Relaxed structures: Rb2PdH4

In Rb2PdH4, one Pd atom in 8 was replaced by Sb or Au. All runs used one cell of 56 atoms, in which the atoms and the lattice relaxed.

Rb2PdH4 (P42/mnm), relaxed in HSEsol (VASP):
{"group": "P4_2/mnm", "cell": {"a": 5.798, "c": 8.484}, "sites": [["H", "4e", 0, 0, 0.1932], ["H", "4g", 0.2001, 0.7999, 0], ["Pd", "2a", 0, 0, 0], ["Rb", "4d", 0, 0.5, 0.25]]}

Sb substituting for Pd in Rb2PdH4 (P42/mnm), 1 in 8, spin-polarized, relaxed in HSE06 (our DFT code):
{"group": "Fmm2", "cell": {"a": 16.691, "b": 17.443, "c": 16.786}, "sites": [["H", "8b", 0.25, 0.25, 0.0968], ["H", "8b", 0.25, 0.25, 0.4004], ["H", "8c", 0, 0.0944, 0.4991], ["H", "8c", 0, 0.1089, 0.0064], ["H", "8c", 0, 0.1552, 0.2493], ["H", "8c", 0, 0.156, 0.7484], ["H", "8c", 0, 0.2497, 0.1509], ["H", "8c", 0, 0.2497, 0.3472], ["H", "8d", 0.0987, 0, 0.4991], ["H", "8d", 0.1132, 0, 0.008], ["H", "8d", 0.1507, 0, 0.2512], ["H", "8d", 0.1519, 0, 0.7466], ["H", "16e", 0.2496, 0.0944, 0.2489], ["H", "16e", 0.25, 0.1556, 0.4987], ["Pd", "4a", 0, 0, 0.4991], ["Pd", "8b", 0.25, 0.25, 0.4986], ["Pd", "8c", 0, 0.2496, 0.249], ["Pd", "8d", 0.2495, 0, 0.2489], ["Rb", "16e", 0.1244, 0.1242, 0.3749], ["Rb", "16e", 0.1248, 0.1246, 0.6229], ["Rb", "16e", 0.1266, 0.1268, 0.1267], ["Rb", "16e", 0.1276, 0.1285, 0.87], ["Sb", "4a", 0, 0, 0.9872]]}

Sb substituting for Pd in Rb2PdH4 (P42/mnm), 1 in 8, spin-polarized, relaxed in PBEsol (our DFT code):
{"group": "Fmm2", "cell": {"a": 16.471, "b": 17.018, "c": 16.537}, "sites": [["H", "8b", 0.25, 0.25, 0.0997], ["H", "8b", 0.25, 0.25, 0.4004], ["H", "8c", 0, 0.0967, 0.4996], ["H", "8c", 0, 0.1117, 0.9924], ["H", "8c", 0, 0.1528, 0.7495], ["H", "8c", 0, 0.1537, 0.2503], ["H", "8c", 0, 0.2495, 0.8494], ["H", "8c", 0, 0.2497, 0.6501], ["H", "8d", 0.1, 0, 0.4996], ["H", "8d", 0.115, 0, 0.9911], ["H", "8d", 0.1495, 0, 0.7482], ["H", "8d", 0.1504, 0, 0.2516], ["H", "16e", 0.2497, 0.0968, 0.7499], ["H", "16e", 0.2498, 0.1532, 0.9999], ["Pd", "4a", 0, 0, 0.4996], ["Pd", "8b", 0.25, 0.25, 0.5], ["Pd", "8c", 0, 0.2496, 0.7498], ["Pd", "8d", 0.2496, 0, 0.7499], ["Rb", "16e", 0.1244, 0.1242, 0.6239], ["Rb", "16e", 0.1247, 0.1246, 0.3758], ["Rb", "16e", 0.1269, 0.127, 0.8722], ["Rb", "16e", 0.1279, 0.1286, 0.1285], ["Sb", "4a", 0, 0, 0.0123]]}

Sb substituting for Pd in Rb2PdH4 (P42/mnm), 1 in 8, spin-polarized, relaxed in r2SCAN (our DFT code):
{"group": "Fmm2", "cell": {"a": 16.622, "b": 17.245, "c": 16.683}, "sites": [["H", "8b", 0.25, 0.25, 0.0987], ["H", "8b", 0.25, 0.25, 0.401], ["H", "8c", 0, 0.0955, 0.4994], ["H", "8c", 0, 0.1103, 0.9935], ["H", "8c", 0, 0.154, 0.7496], ["H", "8c", 0, 0.155, 0.25], ["H", "8c", 0, 0.2495, 0.6509], ["H", "8c", 0, 0.2498, 0.8484], ["H", "8d", 0.0992, 0, 0.4994], ["H", "8d", 0.1138, 0, 0.992], ["H", "8d", 0.1502, 0, 0.7483], ["H", "8d", 0.1514, 0, 0.2515], ["H", "16e", 0.2495, 0.0955, 0.7499], ["H", "16e", 0.2499, 0.1545, 0.4998], ["Pd", "4a", 0, 0, 0.4994], ["Pd", "8b", 0.25, 0.25, 0.4998], ["Pd", "8c", 0, 0.2496, 0.7497], ["Pd", "8d", 0.2494, 0, 0.7499], ["Rb", "16e", 0.1244, 0.1242, 0.6238], ["Rb", "16e", 0.1247, 0.1245, 0.3756], ["Rb", "16e", 0.1267, 0.1271, 0.8722], ["Rb", "16e", 0.128, 0.1288, 0.1286], ["Sb", "4a", 0, 0, 0.0127]]}

Sb substituting for Pd in Rb2PdH4 (P42/mnm), 1 in 8, spin-polarized, relaxed in HSEsol (VASP):
{"group": "Fmm2", "cell": {"a": 16.43, "b": 17.056, "c": 16.507}, "sites": [["H", "8b", 0.25, 0.25, 0.0983], ["H", "8b", 0.25, 0.25, 0.3994], ["H", "8c", 0, 0.0961, 0.4992], ["H", "8c", 0, 0.1109, 0.0057], ["H", "8c", 0, 0.1534, 0.2494], ["H", "8c", 0, 0.1544, 0.7484], ["H", "8c", 0, 0.2495, 0.1497], ["H", "8c", 0, 0.2498, 0.3484], ["H", "8d", 0.0998, 0, 0.4992], ["H", "8d", 0.1148, 0, 0.0069], ["H", "8d", 0.1495, 0, 0.2508], ["H", "8d", 0.1508, 0, 0.7471], ["H", "16e", 0.2495, 0.0961, 0.2489], ["H", "16e", 0.2495, 0.1539, 0.9989], ["Pd", "4a", 0, 0, 0.4992], ["Pd", "8b", 0.25, 0.25, 0.4988], ["Pd", "8c", 0, 0.2496, 0.249], ["Pd", "8d", 0.2494, 0, 0.2489], ["Rb", "16e", 0.1245, 0.1243, 0.375], ["Rb", "16e", 0.1248, 0.1247, 0.6231], ["Rb", "16e", 0.1266, 0.1267, 0.1266], ["Rb", "16e", 0.1277, 0.1283, 0.8701], ["Sb", "4a", 0, 0, 0.9867]]}

Au substituting for Pd in Rb2PdH4 (P42/mnm), 1 in 8, spin-polarized, relaxed in HSE06 (our DFT code):
{"group": "Fmmm", "cell": {"a": 16.671, "b": 16.911, "c": 17.37}, "sites": [["Au", "4a", 0, 0, 0], ["H", "8g", 0.0977, 0, 0], ["H", "8g", 0.0989, 0, 0.5], ["H", "8i", 0, 0, 0.0937], ["H", "8i", 0, 0, 0.4052], ["H", "16j", 0.25, 0.25, 0.0948], ["H", "16k", 0.25, 0.0975, 0.25], ["H", "16m", 0, 0.1525, 0.2484], ["H", "16m", 0, 0.2478, 0.3447], ["H", "16n", 0.2461, 0, 0.1552], ["H", "16o", 0.1516, 0.2418, 0.5], ["Pd", "4b", 0, 0, 0.5], ["Pd", "8c", 0, 0.25, 0.25], ["Pd", "8d", 0.25, 0, 0.25], ["Pd", "8e", 0.25, 0.25, 0], ["Rb", "32p", 0.1249, 0.1236, 0.3749], ["Rb", "32p", 0.1258, 0.1311, 0.1252]]}

Au substituting for Pd in Rb2PdH4 (P42/mnm), 1 in 8, spin-polarized, relaxed in PBEsol (our DFT code):
{"group": "Fmmm", "cell": {"a": 16.45, "b": 16.61, "c": 16.97}, "sites": [["Au", "4a", 0, 0, 0], ["H", "8g", 0.0996, 0, 0], ["H", "8g", 0.1002, 0, 0.5], ["H", "8i", 0, 0, 0.0965], ["H", "8i", 0, 0, 0.4029], ["H", "16j", 0.25, 0.25, 0.0971], ["H", "16k", 0.25, 0.0993, 0.25], ["H", "16m", 0, 0.1507, 0.2491], ["H", "16m", 0, 0.2487, 0.347], ["H", "16n", 0.2465, 0, 0.1529], ["H", "16o", 0.1499, 0.245, 0.5], ["Pd", "4b", 0, 0, 0.5], ["Pd", "8c", 0, 0.25, 0.25], ["Pd", "8d", 0.25, 0, 0.25], ["Pd", "8e", 0.25, 0.25, 0], ["Rb", "32p", 0.1246, 0.1238, 0.3754], ["Rb", "32p", 0.1265, 0.1306, 0.1263]]}

Au substituting for Pd in Rb2PdH4 (P42/mnm), 1 in 8, spin-polarized, relaxed in r2SCAN (our DFT code):
{"group": "Fmmm", "cell": {"a": 16.602, "b": 16.796, "c": 17.168}, "sites": [["Au", "4a", 0, 0, 0], ["H", "8g", 0.0981, 0, 0], ["H", "8g", 0.0993, 0, 0.5], ["H", "8i", 0, 0, 0.0948], ["H", "8i", 0, 0, 0.404], ["H", "16j", 0.25, 0.25, 0.096], ["H", "16k", 0.25, 0.0982, 0.25], ["H", "16m", 0, 0.1518, 0.2487], ["H", "16m", 0, 0.2481, 0.3458], ["H", "16n", 0.2461, 0, 0.154], ["H", "16o", 0.151, 0.2432, 0.5], ["Pd", "4b", 0, 0, 0.5], ["Pd", "8c", 0, 0.25, 0.25], ["Pd", "8d", 0.25, 0, 0.25], ["Pd", "8e", 0.25, 0.25, 0], ["Rb", "32p", 0.1248, 0.1238, 0.3749], ["Rb", "32p", 0.1259, 0.1307, 0.1253]]}
